Relaxed structures: Co3NiSi8

Hydrostatic pressure was applied to Co3NiSi8. The atoms and the lattice relaxed at each pressure.

Co3NiSi8 (Pm-3m), at 4 GPa, relaxed in PBEsol (GPAW):
{"group": "Pm-3m", "cell": {"a": 5.3}, "sites": [["Co", "3c", 0, 0.5, 0.5], ["Ni", "1a", 0, 0, 0], ["Si", "8g", 0.2518, 0.2518, 0.2518]]}

Co3NiSi8 (Pm-3m), at 8 GPa, relaxed in PBEsol (GPAW):
{"group": "Pm-3m", "cell": {"a": 5.268}, "sites": [["Co", "3c", 0, 0.5, 0.5], ["Ni", "1a", 0, 0, 0], ["Si", "8g", 0.2517, 0.2517, 0.2517]]}

Co3NiSi8 (Pm-3m), at 12 GPa, relaxed in PBEsol (GPAW):
{"group": "Pm-3m", "cell": {"a": 5.238}, "sites": [["Co", "3c", 0, 0.5, 0.5], ["Ni", "1a", 0, 0, 0], ["Si", "8g", 0.2516, 0.2516, 0.2516]]}

Co3NiSi8 (Pm-3m), at 16 GPa, relaxed in PBEsol (GPAW):
{"group": "Pm-3m", "cell": {"a": 5.21}, "sites": [["Co", "3c", 0, 0.5, 0.5], ["Ni", "1a", 0, 0, 0], ["Si", "8g", 0.2515, 0.2515, 0.2515]]}
